Crystal record: SmCoCu4Cd (R-3m)

The starting structure is that of EuCu5In (R-3m), with Eu replaced by Sm, the Cu on one of its sites replaced by Co, and In replaced by Cd.

Method
VASP relaxed the atoms and the lattice in PBE, with PBE PAW potentials (Co, Cu, Cd, Sm_3), a 520 eV cutoff, Gaussian smearing of 0.1 eV and 6×6×6 k-points along the computed cell's own vectors. The spins are collinear and spin–orbit coupling is left out, so no moment has an orbital part. An atom's moment is the part within a sphere round it, so the atoms' moments needn't add up to the cell's. In a test, such moments on V to Ni lay typically 0.2 to 0.4 μB from measured ordered moments. In a test, a search of spin orders like the one below ended with antiparallel spins for three in four known antiferromagnets, and with parallel ones for seven in eight ferromagnets.

Computing times, on virtual CPUs of a shared server
Method | k-points | Work | Runs | Total CPU time
PBE (VASP) | 6×6×6 | 1 cell of 14 atoms, relaxed | 5 | 8.9 h
A total includes any relaxation, mostly from another method's geometry, and further runs for band edges, spin states, other properties or references, whose cells and meshes can differ.

The 4f electrons of Sm are frozen in the core, as in Sm³⁺, so no computed moment includes theirs. By Hund's rules the free ion has 0.71 μB, from spin and orbit together, and a crystal's field can lower that. The PBE formation energy is against the pure elements, each relaxed by the same method, and has no fitted corrections. In a test on known compounds, such values lay typically 0.05 eV per atom from measured enthalpies, and over 0.18 in one case of ten. It doesn't show whether the crystal is stable against other compounds.

Structure
The crystal is trigonal (R-3m). Its 14-atom cell in POSCAR format:
SmCoCu4Cd
1.0
-5.0093 0 0
2.5047 -4.3382 0
2.5047 1.4461 10.1324
Co Cu Cd Sm
2 8 2 2
Direct
0.3981 0.6991 0.0972
0.6019 0.3009 0.9028
0.3328 0.1664 0.4993
0.6672 0.8336 0.5007
0.8638 0.9319 0.2942
0.3623 0.9319 0.2942
0.3623 0.4304 0.2942
0.6377 0.5696 0.7058
0.6377 0.0681 0.7058
0.1362 0.0681 0.7058
0.7745 0.3873 0.1618
0.2255 0.6127 0.8382
0 0 0
0 0.5 0.5

Spin moments in μB, without the 4f electrons of Sm, in the same order of atoms:
PBE: 1.03 1.03 0.00 0.00 0.02 0.02 0.02 0.02 0.02 0.02 −0.02 −0.02 −0.12 0.00

Results
Property | Method and value
Net spin moment of the 14-atom cell, without the 4f electrons of Sm | PBE gives 1.82 μB
Formation energy | PBE gives −0.085 eV/atom
Volume | PBE gives 15.73 Å³ per atom

In PBE the state given has parallel spins, and no gap or one of under 0.1 eV. Its spins started with sizes of 2.5 μB on Co. The crystal was first relaxed from a start with parallel spins, and two other patterns of signs were then tried at that geometry. The first state is the one given. The nearest other had antiparallel spins that cancel, and lay 26 meV per atom of Co above it. An order that wasn't tried may lie lower. The relaxation kept the symmetry of the atoms and their starting spins. Any distortions of under 0.02 Å were then averaged out.